Relaxed structures: Na3TaS4

In Na3TaS4, one Ta atom in 5 was replaced by V, Nb or Ru. All runs used one cell of 40 atoms, in which the atoms and the lattice relaxed.

V substituting for Ta in Na3TaS4 (I-42m), 1 in 5, relaxed in HSE06:
{"group": "I-4", "cell": {"a": 13.817, "c": 11.785}, "sites": [["Na", "2a", 0, 0, 0], ["Na", "2c", 0, 0.5, 0.25], ["Na", "2d", 0, 0.5, 0.75], ["Na", "8g", 0.0982, 0.1993, 0.7455], ["Na", "8g", 0.0992, 0.1968, 0.254], ["Na", "8g", 0.1015, 0.7022, 0.4991], ["S", "8g", 0.0295, 0.3407, 0.1124], ["S", "8g", 0.0409, 0.8794, 0.3966], ["S", "8g", 0.0569, 0.8275, 0.8896], ["S", "8g", 0.0713, 0.3581, 0.6067], ["S", "8g", 0.2265, 0.7443, 0.1127], ["Ta", "8g", 0.099, 0.7005, 0.0018], ["V", "2b", 0, 0, 0.5]]}

V substituting for Ta in Na3TaS4 (I-42m), 1 in 5, relaxed in PBEsol:
{"group": "I-4", "cell": {"a": 13.724, "c": 11.724}, "sites": [["Na", "2a", 0, 0, 0], ["Na", "2c", 0, 0.5, 0.25], ["Na", "2d", 0, 0.5, 0.75], ["Na", "8g", 0.0985, 0.1989, 0.7457], ["Na", "8g", 0.0989, 0.1975, 0.2534], ["Na", "8g", 0.1016, 0.7025, 0.4993], ["S", "8g", 0.0305, 0.3414, 0.1119], ["S", "8g", 0.0411, 0.878, 0.396], ["S", "8g", 0.0568, 0.8284, 0.8892], ["S", "8g", 0.0704, 0.3575, 0.6074], ["S", "8g", 0.2272, 0.7443, 0.1131], ["Ta", "8g", 0.0991, 0.7003, 0.0015], ["V", "2b", 0, 0, 0.5]]}

V substituting for Ta in Na3TaS4 (I-42m), 1 in 5, relaxed in r2SCAN:
{"group": "I-4", "cell": {"a": 13.771, "c": 11.735}, "sites": [["Na", "2a", 0, 0, 0], ["Na", "2c", 0, 0.5, 0.25], ["Na", "2d", 0, 0.5, 0.75], ["Na", "8g", 0.0983, 0.1993, 0.7458], ["Na", "8g", 0.099, 0.1971, 0.2536], ["Na", "8g", 0.1015, 0.7022, 0.499], ["S", "8g", 0.0301, 0.3411, 0.1126], ["S", "8g", 0.0414, 0.8782, 0.3956], ["S", "8g", 0.0568, 0.8282, 0.8891], ["S", "8g", 0.0706, 0.3578, 0.6074], ["S", "8g", 0.2272, 0.7443, 0.1131], ["Ta", "8g", 0.0991, 0.7004, 0.0017], ["V", "2b", 0, 0, 0.5]]}

Nb substituting for Ta in Na3TaS4 (I-42m), 1 in 5, relaxed in HSE06:
{"group": "I-4", "cell": {"a": 13.856, "c": 11.848}, "sites": [["Na", "2a", 0, 0, 0], ["Na", "2c", 0, 0.5, 0.25], ["Na", "2d", 0, 0.5, 0.75], ["Na", "8g", 0.1, 0.6999, 0.5], ["Na", "8g", 0.1, 0.1999, 0.75], ["Na", "8g", 0.1, 0.2, 0.25], ["Nb", "2b", 0, 0, 0.5], ["S", "8g", 0.0276, 0.3425, 0.1099], ["S", "8g", 0.0425, 0.8723, 0.3903], ["S", "8g", 0.0574, 0.8277, 0.89], ["S", "8g", 0.0723, 0.3574, 0.61], ["S", "8g", 0.2277, 0.7426, 0.1099], ["Ta", "8g", 0.1, 0.7, 0]]}

Nb substituting for Ta in Na3TaS4 (I-42m), 1 in 5, relaxed in PBEsol:
{"group": "I-4", "cell": {"a": 13.764, "c": 11.778}, "sites": [["Na", "2a", 0, 0, 0], ["Na", "2c", 0, 0.5, 0.25], ["Na", "2d", 0, 0.5, 0.75], ["Na", "8g", 0.0999, 0.6998, 0.5], ["Na", "8g", 0.1, 0.2001, 0.25], ["Na", "8g", 0.1001, 0.1999, 0.7501], ["Nb", "2b", 0, 0, 0.5], ["S", "8g", 0.0284, 0.3429, 0.1102], ["S", "8g", 0.0429, 0.8713, 0.3898], ["S", "8g", 0.0572, 0.8286, 0.8897], ["S", "8g", 0.0715, 0.3571, 0.6104], ["S", "8g", 0.2287, 0.7428, 0.1101], ["Ta", "8g", 0.1001, 0.7, 0.9999]]}

Nb substituting for Ta in Na3TaS4 (I-42m), 1 in 5, relaxed in r2SCAN:
{"group": "I-4", "cell": {"a": 13.809, "c": 11.794}, "sites": [["Na", "2a", 0, 0, 0], ["Na", "2c", 0, 0.5, 0.25], ["Na", "2d", 0, 0.5, 0.75], ["Na", "8g", 0.0999, 0.6997, 0.5], ["Na", "8g", 0.1001, 0.2001, 0.2499], ["Na", "8g", 0.1001, 0.2, 0.7502], ["Nb", "2b", 0, 0, 0.5], ["S", "8g", 0.0282, 0.3428, 0.1104], ["S", "8g", 0.0429, 0.8713, 0.3894], ["S", "8g", 0.0572, 0.8284, 0.8895], ["S", "8g", 0.0717, 0.3572, 0.6106], ["S", "8g", 0.2285, 0.7428, 0.1103], ["Ta", "8g", 0.1001, 0.7, 0.9999]]}

Ru substituting for Ta in Na3TaS4 (I-42m), 1 in 5, spin-polarized, relaxed in HSE06:
{"group": "I-4", "cell": {"a": 13.838, "c": 11.792}, "sites": [["Na", "2a", 0, 0, 0], ["Na", "2c", 0, 0.5, 0.25], ["Na", "2d", 0, 0.5, 0.75], ["Na", "8g", 0.0975, 0.1989, 0.7474], ["Na", "8g", 0.0991, 0.1972, 0.2511], ["Na", "8g", 0.1017, 0.7022, 0.5027], ["Ru", "2b", 0, 0, 0.5], ["S", "8g", 0.03, 0.342, 0.1108], ["S", "8g", 0.0415, 0.8765, 0.3958], ["S", "8g", 0.0572, 0.8276, 0.891], ["S", "8g", 0.0721, 0.3577, 0.6082], ["S", "8g", 0.2256, 0.7429, 0.1142], ["Ta", "8g", 0.099, 0.6999, 0.0019]]}

Ru substituting for Ta in Na3TaS4 (I-42m), 1 in 5, spin-polarized, relaxed in PBEsol:
{"group": "I-4", "cell": {"a": 13.757, "c": 11.704}, "sites": [["Na", "2a", 0, 0, 0], ["Na", "2c", 0, 0.5, 0.25], ["Na", "2d", 0, 0.5, 0.75], ["Na", "8g", 0.0976, 0.1998, 0.7465], ["Na", "8g", 0.0998, 0.1971, 0.2517], ["Na", "8g", 0.102, 0.7019, 0.5011], ["Ru", "2b", 0, 0, 0.5], ["S", "8g", 0.0308, 0.3418, 0.1122], ["S", "8g", 0.0416, 0.8762, 0.3944], ["S", "8g", 0.0566, 0.8281, 0.8903], ["S", "8g", 0.0708, 0.3578, 0.6074], ["S", "8g", 0.2266, 0.7439, 0.1141], ["Ta", "8g", 0.0988, 0.7001, 0.0023]]}

Ru substituting for Ta in Na3TaS4 (I-42m), 1 in 5, spin-polarized, relaxed in r2SCAN:
{"group": "I-4", "cell": {"a": 13.797, "c": 11.729}, "sites": [["Na", "2a", 0, 0, 0], ["Na", "2c", 0, 0.5, 0.25], ["Na", "2d", 0, 0.5, 0.75], ["Na", "8g", 0.0975, 0.1993, 0.7474], ["Na", "8g", 0.099, 0.197, 0.2512], ["Na", "8g", 0.102, 0.7017, 0.5021], ["Ru", "2b", 0, 0, 0.5], ["S", "8g", 0.0305, 0.3421, 0.1119], ["S", "8g", 0.0421, 0.8757, 0.3948], ["S", "8g", 0.057, 0.8281, 0.8907], ["S", "8g", 0.0712, 0.3575, 0.6083], ["S", "8g", 0.2265, 0.7432, 0.1148], ["Ta", "8g", 0.0991, 0.6999, 0.0022]]}
